Relaxed structures: Ga3Al4P6Sb

One point defect at a time was put into Ga3Al4P6Sb: P vacancy (site 2 of 6); Sb-on-P antisite (site 4 of 6). The perfect cell has 42 atoms. Its lattice was held, and the atoms relaxed.

A neutral P vacancy (site 2 of 6) in Ga3Al4P6Sb (R3m), 42-atom cell, relaxed in r2SCAN:
41
Lattice="0 -6.8101 0 -5.8977 3.405 0 1.9659 -1.135 -22.5247" pbc="T T T"
Al -3.885 -4.563 -22.364
Al 0.043 -4.569 -22.364
Al -1.915 -1.165 -22.369
P -3.927 -4.538 -19.982
P 0.001 -4.545 -19.982
P -1.96 -1.139 -19.982
Al -1.967 -3.405 -19.195
Al -3.936 0.002 -19.2
Al -0.001 0.001 -19.195
P -0.037 -6.783 -16.82
P -2.008 -3.386 -16.82
P -3.981 0.028 -16.82
Ga -3.97 -2.238 -16.039
Ga -0.061 -2.235 -16.03
Ga -2.013 1.152 -16.039
P -4.004 -2.222 -13.67
P -0.105 -2.209 -13.657
P -2.043 1.174 -13.67
Ga -0.074 -4.484 -12.924
Ga -4.017 2.307 -12.924
Ga -2.082 -1.068 -12.815
P -0.127 -4.459 -10.566
P -4.065 2.34 -10.566
P -2.16 -1.023 -10.385
Al -0.102 -6.713 -9.782
Al -2.101 -3.365 -9.782
Al -4.202 0.156 -9.572
P 0.214 -6.743 -7.433
P -1.917 -3.624 -7.433
Al 0.253 -2.416 -7.223
Al -3.6 -2.069 -6.771
Al -1.974 0.747 -6.771
Sb 0.12 -2.34 -4.332
Sb -3.829 -2.325 -4.098
Sb -1.867 1.074 -4.098
Ga 0.11 -4.527 -2.973
Ga -1.819 -1.22 -2.974
Ga -3.888 2.168 -2.973
P 0.049 -4.56 -0.618
P -1.897 -1.175 -0.617
P -3.89 2.237 -0.618

A neutral P vacancy (site 2 of 6) in Ga3Al4P6Sb (R3m), 42-atom cell, relaxed in PBEsol:
41
Lattice="0 -6.7892 0 -5.8796 3.3946 0 1.9599 -1.1315 -22.4921" pbc="T T T"
Al 0.037 -4.553 -22.334
Al -3.878 -4.544 -22.334
Al -1.917 -1.156 -22.339
P -3.918 -4.522 -19.952
P -0.003 -4.529 -19.952
P -1.958 -1.133 -19.952
Al -1.963 -3.393 -19.162
Al -3.927 0.004 -19.166
Al -0.003 0.002 -19.162
P -0.035 -6.763 -16.786
P -2 -3.377 -16.786
P -3.969 0.028 -16.786
Ga -3.955 -2.232 -16.006
Ga -0.059 -2.229 -15.996
Ga -2.004 1.146 -16.006
P -3.984 -2.22 -13.639
P -0.1 -2.205 -13.626
P -2.029 1.166 -13.639
Ga -0.065 -4.474 -12.894
Ga -3.997 2.293 -12.894
Ga -2.068 -1.069 -12.781
P -0.112 -4.448 -10.539
P -4.044 2.321 -10.539
P -2.144 -1.025 -10.352
Al -0.09 -6.697 -9.749
Al -2.085 -3.362 -9.749
Al -4.168 0.143 -9.533
P 0.233 -6.711 -7.403
P -1.911 -3.636 -7.403
Al 0.259 -2.413 -7.23
Al -3.564 -2.002 -6.812
Al -2.008 0.693 -6.812
Sb 0.097 -2.319 -4.358
Sb -3.827 -2.312 -4.134
Sb -1.871 1.075 -4.134
Ga 0.102 -4.502 -2.984
Ga -1.836 -1.203 -2.968
Ga -3.89 2.163 -2.984
P 0.041 -4.543 -0.63
P -1.899 -1.167 -0.617
P -3.885 2.236 -0.63

A neutral Sb-on-P antisite (site 4 of 6) in Ga3Al4P6Sb (R3m), 42-atom cell, relaxed in r2SCAN:
42
Lattice="0 -6.8101 0 -5.8977 3.405 0 1.9659 -1.135 -22.5247" pbc="T T T"
Al 0.001 -4.535 -22.385
Al -1.962 -1.138 -22.385
Al -3.936 2.267 -22.385
P 0.001 -4.527 -20.017
P -1.955 -1.141 -20.017
P -3.942 2.263 -20.017
Al 0 -6.791 -19.271
Al -1.982 -3.415 -19.271
Al -3.915 -0.01 -19.27
P 0 -6.784 -16.91
P -1.989 -3.418 -16.91
P -3.909 -0.013 -16.909
Ga 0 -2.27 -16.279
Ga -3.932 -2.27 -16.104
Ga -1.966 1.135 -16.104
P -3.932 -2.27 -13.72
Sb 0 -2.27 -13.717
P -1.966 1.135 -13.72
Ga 0 -4.71 -12.885
Ga -3.785 -4.455 -12.885
Ga -2.114 -1.05 -12.886
P 0 -4.564 -10.527
P -3.911 -4.528 -10.527
P -1.988 -1.123 -10.527
Al -1.959 -3.4 -9.783
Al -3.939 0.004 -9.783
Al -0.001 -0.008 -9.783
P -1.957 -3.401 -7.415
P -3.937 0.003 -7.414
P 0.001 -0.01 -7.415
Al -1.964 -5.675 -6.676
Al -3.931 -2.272 -6.676
Al 0.002 -2.271 -6.653
Sb -1.968 -5.67 -4.034
Sb -3.937 -2.271 -4.034
Sb 0.002 -2.271 -4.018
Ga -3.93 -4.537 -2.931
Ga -0.002 -4.543 -2.931
Ga -1.971 -1.132 -2.945
P -3.93 -4.54 -0.593
P 0 -4.542 -0.593
P -1.966 -1.135 -0.608

A neutral Sb-on-P antisite (site 4 of 6) in Ga3Al4P6Sb (R3m), 42-atom cell, relaxed in PBEsol:
42
Lattice="0 -6.7892 0 -5.8796 3.3946 0 1.9599 -1.1315 -22.4921" pbc="T T T"
Al 0.001 -4.521 -22.343
Al -1.956 -1.134 -22.343
Al -3.924 2.259 -22.343
P 0.001 -4.511 -19.981
P -1.948 -1.139 -19.981
P -3.932 2.255 -19.981
Al 0 -6.769 -19.236
Al -1.978 -3.405 -19.236
Al -3.902 -0.01 -19.235
P 0 -6.761 -16.879
P -1.984 -3.408 -16.879
P -3.896 -0.014 -16.879
Ga 0 -2.263 -16.257
Ga -3.92 -2.263 -16.078
Ga -1.96 1.132 -16.078
P -3.92 -2.263 -13.704
Sb 0 -2.263 -13.697
P -1.96 1.132 -13.704
Ga 0 -4.7 -12.869
Ga -3.769 -4.439 -12.869
Ga -2.111 -1.044 -12.87
P 0 -4.551 -10.517
P -3.899 -4.514 -10.517
P -1.981 -1.119 -10.518
Al -1.951 -3.389 -9.778
Al -3.929 0.005 -9.778
Al 0 -0.01 -9.778
P -1.951 -3.389 -7.411
P -3.927 0.004 -7.41
P 0 -0.01 -7.411
Al -1.959 -5.657 -6.68
Al -3.92 -2.264 -6.68
Al 0.001 -2.264 -6.653
Sb -1.96 -5.654 -4.04
Sb -3.923 -2.265 -4.04
Sb 0.003 -2.265 -4.02
Ga -3.916 -4.523 -2.914
Ga 0 -4.531 -2.914
Ga -1.964 -1.129 -2.929
P -3.918 -4.526 -0.585
P 0 -4.528 -0.585
P -1.961 -1.131 -0.601
